Relaxed structures: InAl2

In InAl2 at 4 GPa, every In atom was replaced by Mg, Zn or Ga. Each began in the structure of InAl2, and the atoms and the lattice relaxed at 4 GPa within its symmetry.

InAl2 (I4/mmm), at 4 GPa, relaxed in PBEsol (VASP):
{"group": "I4/mmm", "cell": {"a": 3.013, "c": 12.09}, "sites": [["Al", "4e", 0, 0, 0.3224], ["In", "2a", 0, 0, 0]]}

InAl2 (I4/mmm), at 4 GPa, relaxed in revPBE (Quantum ESPRESSO):
{"group": "I4/mmm", "cell": {"a": 3.053, "c": 12.339}, "sites": [["Al", "4e", 0, 0, 0.3204], ["In", "2a", 0, 0, 0]]}

InAl2 (I4/mmm), at 4 GPa, relaxed in r2SCAN (VASP):
{"group": "I4/mmm", "cell": {"a": 2.996, "c": 12.195}, "sites": [["Al", "4e", 0, 0, 0.3215], ["In", "2a", 0, 0, 0]]}

InAl2 (I4/mmm), at 4 GPa, relaxed in PBE (CP2K):
{"group": "I4/mmm", "cell": {"a": 3.049, "c": 12.234}, "sites": [["Al", "4e", 0, 0, 0.3213], ["In", "2a", 0, 0, 0]]}

MgAl2 (I4/mmm), at 4 GPa, relaxed in PBEsol (VASP):
{"group": "I4/mmm", "cell": {"a": 2.832, "c": 12.691}, "sites": [["Al", "4e", 0, 0, 0.3294], ["Mg", "2a", 0, 0, 0]]}

MgAl2 (I4/mmm), at 4 GPa, relaxed in revPBE (Quantum ESPRESSO):
{"group": "I4/mmm", "cell": {"a": 2.86, "c": 12.777}, "sites": [["Al", "4e", 0, 0, 0.3286], ["Mg", "2a", 0, 0, 0]]}

MgAl2 (I4/mmm), at 4 GPa, relaxed in r2SCAN (VASP):
{"group": "I4/mmm", "cell": {"a": 2.823, "c": 12.668}, "sites": [["Al", "4e", 0, 0, 0.3288], ["Mg", "2a", 0, 0, 0]]}

MgAl2 (I4/mmm), at 4 GPa, relaxed in PBE (CP2K):
{"group": "I4/mmm", "cell": {"a": 2.859, "c": 12.707}, "sites": [["Al", "4e", 0, 0, 0.3289], ["Mg", "2a", 0, 0, 0]]}

ZnAl2 (I4/mmm), at 4 GPa, relaxed in PBEsol (VASP):
{"group": "I4/mmm", "cell": {"a": 2.758, "c": 11.767}, "sites": [["Al", "4e", 0, 0, 0.3374], ["Zn", "2a", 0, 0, 0]]}

ZnAl2 (I4/mmm), at 4 GPa, relaxed in revPBE (Quantum ESPRESSO):
{"group": "I4/mmm", "cell": {"a": 2.793, "c": 11.993}, "sites": [["Al", "4e", 0, 0, 0.3356], ["Zn", "2a", 0, 0, 0]]}

ZnAl2 (I4/mmm), at 4 GPa, relaxed in r2SCAN (VASP):
{"group": "I4/mmm", "cell": {"a": 2.753, "c": 11.767}, "sites": [["Al", "4e", 0, 0, 0.3367], ["Zn", "2a", 0, 0, 0]]}

ZnAl2 (I4/mmm), at 4 GPa, relaxed in PBE (CP2K):
{"group": "I4/mmm", "cell": {"a": 2.783, "c": 11.929}, "sites": [["Al", "4e", 0, 0, 0.3364], ["Zn", "2a", 0, 0, 0]]}

GaAl2 (I4/mmm), at 4 GPa, relaxed in PBEsol (VASP):
{"group": "I4/mmm", "cell": {"a": 2.867, "c": 11.438}, "sites": [["Al", "4e", 0, 0, 0.3331], ["Ga", "2a", 0, 0, 0]]}

GaAl2 (I4/mmm), at 4 GPa, relaxed in revPBE (Quantum ESPRESSO):
{"group": "I4/mmm", "cell": {"a": 2.904, "c": 11.598}, "sites": [["Al", "4e", 0, 0, 0.3313], ["Ga", "2a", 0, 0, 0]]}

GaAl2 (I4/mmm), at 4 GPa, relaxed in r2SCAN (VASP):
{"group": "I4/mmm", "cell": {"a": 2.85, "c": 11.451}, "sites": [["Al", "4e", 0, 0, 0.3324], ["Ga", "2a", 0, 0, 0]]}

GaAl2 (I4/mmm), at 4 GPa, relaxed in PBE (CP2K):
{"group": "I4/mmm", "cell": {"a": 2.899, "c": 11.564}, "sites": [["Al", "4e", 0, 0, 0.332], ["Ga", "2a", 0, 0, 0]]}
